Relaxed structures: LaAlO3

The amount of N in LaAlO3 was varied, by putting it in place of one O atom in cells of 20 and 10 atoms. In each cell the atoms and the lattice relaxed.

N substituting for O in LaAlO3 (R-3c), 8.33% N, spin-polarized, relaxed in LDA (Quantum ESPRESSO):
20
Lattice="-2.6553 4.6001 -0.0122 5.3115 0.0005 0.0122 2.6362 1.545 -8.6942" pbc="T T T"
Al -0.004 6.138 -8.676
O 2.826 3.06 -7.573
La 5.304 3.071 -7.593
O 1.262 5.226 -7.627
O 3.916 5.489 -7.581
Al 2.652 4.602 -6.516
La 2.643 1.54 -5.432
O 5.141 1.542 -5.429
O 1.396 3.704 -5.436
O 4.054 3.983 -5.432
Al 5.29 3.079 -4.348
O 3.867 2.459 -3.292
O 0.115 4.616 -3.296
La 2.638 4.61 -3.272
O 1.215 2.187 -3.249
Al 2.637 1.547 -2.201
O 1.395 0.655 -1.084
N 4.043 0.876 -1.079
La 0.001 3.075 -1.091
O 2.52 3.072 -1.086

N substituting for O in LaAlO3 (R-3c), 16.7% N, spin-polarized, relaxed in LDA (Quantum ESPRESSO):
10
Lattice="2.6886 1.5116 4.3575 -2.6571 1.534 4.33 0.0352 -3.0842 4.3575" pbc="T T T"
La 0.018 -0.008 3.261
Al -2.644 1.526 4.339
O 0.181 -1.475 5.332
O -1.319 0.745 5.426
O 1.354 0.911 5.548
Al 0.02 -0.012 6.514
O -1.287 -0.951 7.497
N 1.385 -0.785 7.619
O -0.115 1.437 7.713
La 0.051 -0.028 9.784
